Monoclinic Y3Cu4Si2 from first principles

The starting structure is a calculated one from the Alexandria database (agm005598933).

Method
r2SCAN: meta-GGA DFT (our DFT code), gave the structure
HSE06: hybrid DFT (our DFT code), at the r2SCAN geometry
PBEsol: plane-wave DFT (our DFT code), relaxed for itself
PET-OMat-S: machine-learned potential, relaxed for itself

Computing times, on virtual CPUs of a shared AMD EPYC server
Method | k-points | One run
r2SCAN (our DFT code) | 9×9×5 | 2.5 min on 1 CPU
r2SCAN (VASP) | 9×9×5 | not given
PBEsol (our DFT code) | 9×9×5 | 89 s on 1 CPU
r2SCAN+SOC (our DFT code) | 9×9×5 | 2.1 min on 4 CPUs
HSE06 (our DFT code) | 9×9×5 | 2.3 min on 12 CPUs
HISS (our DFT code) | 9×9×5 | 1.9 min on 12 CPUs
PET-OMat-S | n/a | under 1 s on 1 CPU
One run is the wall time to compute the 9-atom cell from scratch, at fixed geometry with those k-points, plus any analysis of its bands, orbitals and charges, which differs between methods.

HSE06 tends to make a metal's bands too wide and its moments too large, so a GGA is often nearer to measurement. The density of states is a broadened average over interpolated bands, and can be 20% or more from the value at the Fermi level itself.

Structure
The crystal is monoclinic (C2/m). Its primitive cell in POSCAR format:
Y3Cu4Si2
1.0
5.1871 -2.0622 0.0388
5.1871 2.0622 0.0388
-2.569 0 7.7474
Si Cu Y
2 4 3
Direct
0.3905 0.3905 0.7219
0.6095 0.6095 0.2781
0.0566 0.0566 0.3858
0.9434 0.9434 0.6142
0.2815 0.2815 0.9404
0.7185 0.7185 0.0596
0 0 0
0.335 0.335 0.3348
0.665 0.665 0.6652

Properties
Formation energy (eV/atom): r2SCAN gives −0.559, PBEsol gives −0.539, PET-OMat-S gives −0.521
Volume per atom (Å³): r2SCAN gives 18.46, PBEsol gives 17.91, PET-OMat-S gives 18.54
Bulk modulus (GPa): PBEsol gives 98, PET-OMat-S gives 87
Density of states at E_F (states/eV per atom): r2SCAN gives 0.38, HSE06 gives 0.30, PBEsol gives 0.43
Shear modulus (GPa): PBEsol gives 49, PET-OMat-S gives 44
Debye temperature from elasticity (K): PBEsol gives 366, PET-OMat-S gives 346

It has no band gap in r2SCAN. It has none in HSE06 or HISS either.

Stability
At 0 K, PBEsol finds no imaginary vibration at the zone centre, though PET-OMat-S finds a vibration that is very soft or unstable.